Trigonal SrHfN2O8 from first principles

SrHfN2O8 was derived from SrHfP2O8 (P-3) by replacing P by N.

How was it computed?
PBEsol: plane-wave DFT (VASP), gave the structure
HSE06: hybrid DFT (VASP), at the PBEsol geometry
MACE-MPA-0: machine-learned potential, relaxed for itself
r2SCAN: meta-GGA DFT (VASP), at the PBEsol geometry

Computing times, on virtual CPUs of a shared Intel Xeon server
Method | k-points | One run
PBEsol (VASP) | 6×6×4 | 1.8 min on 1 CPU
r2SCAN (VASP) | 6×6×4 | 4.1 min on 1 CPU
MGGAC (VASP) | 6×6×4 | 5.2 min on 1 CPU
HSE06 (VASP) | 3×3×2 | 2.6 min on 8 CPUs
HSE12 (VASP) | 3×3×2 | 2.6 min on 8 CPUs
HSE06+BSE (VASP) | 5×5×3 | 9.8 min on 16 CPUs
MACE-MPA-0 | n/a | under 1 s on 1 CPU
One run is the wall time to compute the 12-atom cell from scratch, at fixed geometry with those k-points, plus any analysis of its bands, orbitals and charges, which differs between methods. The time of a method with +BSE in its name includes its semilocal bands and screening, but not the run whose gap it borrows.

Optical values are for the mean permittivity over polarisations, from direct transitions, broadened by 0.1 eV or more, and lack excitons, local fields and phonons. They have a k-mesh of their own (8×8×6), which can leave them a few per cent off. For HSE06 they come from the transitions of PBEsol, all moved by the difference between the direct gaps, which can jump by a few tenths of an eV where that gap changes its k-point or its bands. The onset of absorption is not the band gap. In tests on known crystals, it was typically 23% too low in PBEsol and 8% too low in r2SCAN, but 9% too high with the hybrid HSE06. In tests on transparent crystals, the index at 589 nm was typically 11% too high in PBEsol and 6% too high in r2SCAN, and 3 or 4% off with the hybrid HSE06.

Where are the atoms?
The crystal is trigonal (P-3). Its primitive cell in POSCAR format:
SrHfN2O8
1.0
4.6356 0 0
-2.3178 4.0145 0
0 0 7.3342
O N Sr Hf
8 2 1 1
Direct
0.3333 0.6667 0.0776
0.6667 0.3333 0.9224
0.0665 0.3703 0.3212
0.9335 0.6297 0.6788
0.6297 0.6962 0.3212
0.3703 0.3038 0.6788
0.3038 0.9335 0.3212
0.6962 0.0665 0.6788
0.3333 0.6667 0.2565
0.6667 0.3333 0.7435
0 0 0
0 0 0.5

Hf has 6 O at 2.06 Å; N has 4 O at 1.31 to 1.39 Å.

What does the calculation predict?
Property | PBEsol | HSE06 | MACE-MPA-0 | r2SCAN
Band gap (eV) | 3.79 | 5.64 | n/a | 4.31
Formation energy (eV/atom) | −1.466 | n/a | −1.448 | n/a
Volume per atom (Å³) | 11.37 | n/a | 12.07 | n/a
Onset of strong absorption (10 per μm), in eV | 4.09 | 5.87 | n/a | 4.67
Reflectance at 589 nm (%) | 11.3 | 9.0 | n/a | 9.6
Refractive index at 589 nm | 2.01 | 1.86 | n/a | 1.90

In PBEsol the gap is indirect; the valence edge is mainly O p; the conduction edge is mainly Hf d and O p. Excitons were added by the Bethe-Salpeter equation (HSE06+BSE, in VASP), on r2SCAN bands moved rigidly to the gap of HSE06. In tests, such excitons' binding energies lay 10 to 90% above those of published calculations. The ions are held still. In a polar crystal their screening weakens the real binding, at times severalfold if it is well under 1 eV. The equation's k-mesh and limited bands can put its refractive index 5% off, or 10% near the absorption edge. HSE06's gap is often 1 to 3 eV too narrow in a wide-gap crystal, and about 1 eV in a thin film, which puts the excitons too low by as much, and an index up to 15% too high. In HSE06+BSE, the lowest direct exciton's binding energy is 1.37 eV, the lowest bright exciton's energy is 4.78 eV, the onset of strong absorption is 4.71 eV and the mean refractive index at 589 nm is 1.91. The binding energy counts from the smallest direct gap, and that exciton is dark or weak.

What is known of its stability?
At 0 K, PBEsol finds no imaginary vibration at the zone centre.